BaMg2LaCo (P4/mmm)

The starting structure is a calculated one from the Alexandria database (agm001611472).

How was it computed?
Structure relaxed by PBEsol in the program VASP. Also run on that structure: the hybrid HSE06 (VASP). Relaxed separately: the machine-learned potential SevenNet-l3i5 and r2SCAN (GPAW).

Computing times, on virtual CPUs of a shared AMD EPYC server
Method | k-points | One run
PBEsol (VASP) | 8×8×8 | not given
r2SCAN (GPAW) | 8×8×8 | 16 min on 8 CPUs
HSE06 (VASP) | 6×6×6 | not given
N12-SX (VASP) | 6×6×6 | not given
SevenNet-l3i5 | n/a | under 1 s on 1 CPU
PBEsol+DMFT (w2dynamics) | 8×6×6 | not given
One run is the wall time to compute the 5-atom cell from scratch, at fixed geometry with those k-points, plus any analysis of its bands, orbitals and charges, which differs between methods. HSE06 (VASP) takes its exact exchange from every second k-point along each axis. N12-SX (VASP) takes its exact exchange from every second k-point along each axis. DMFT's k-points and times are for primitive cells, which can have fewer atoms, and one run covers its bands and all the iterations of its loop.

The properties listed below are for a state with no moment on Co. HSE06 tends to make a metal's bands too wide and its moments too large, so a GGA is often nearer to measurement. The density of states is a broadened average over interpolated bands, and can be 20% or more from the value at the Fermi level itself.

What does the calculation predict?
Property | Method and value
Formation energy (eV/atom) | PBEsol gives −0.053, SevenNet-l3i5 gives 0.045, r2SCAN gives 0.003
Volume per atom (Å³) | PBEsol gives 27.42, SevenNet-l3i5 gives 29.51, r2SCAN gives 28.73
Bulk modulus (GPa) | PBEsol gives 38, SevenNet-l3i5 gives 33
Density of states at E_F (states/eV per atom) | PBEsol gives 0.76, HSE06 gives 0.45, r2SCAN gives 0.64
Shear modulus (GPa) | PBEsol gives 23, SevenNet-l3i5 gives 11
Debye temperature from elasticity (K) | PBEsol gives 241, SevenNet-l3i5 gives 169

It has no band gap in PBEsol. It has none in HSE06 or N12-SX either. Dynamical mean-field theory (PBEsol+DMFT in w2dynamics; U = 7.3 eV and J = 0.88 eV on Co d; no 4f states) describes the paramagnet at 600 K. Such results depend on U and J. The paramagnet is a Fermi liquid. It has a mass enhancement of 1.1 and no large unscreened d moment.

What is known of its stability?
At 0 K, SevenNet-l3i5 finds it unstable, with imaginary vibration at the zone centre (down to 52i cm⁻¹).

Where are the atoms?
Tetragonal, P4/mmm (No. 123), with a = 5.264 Å, c = 4.948 Å
Mg 2e (0, 1/2, 1/2)
Co 1d (1/2, 1/2, 1/2)
Ba 1a (0, 0, 0)
La 1c (1/2, 1/2, 0)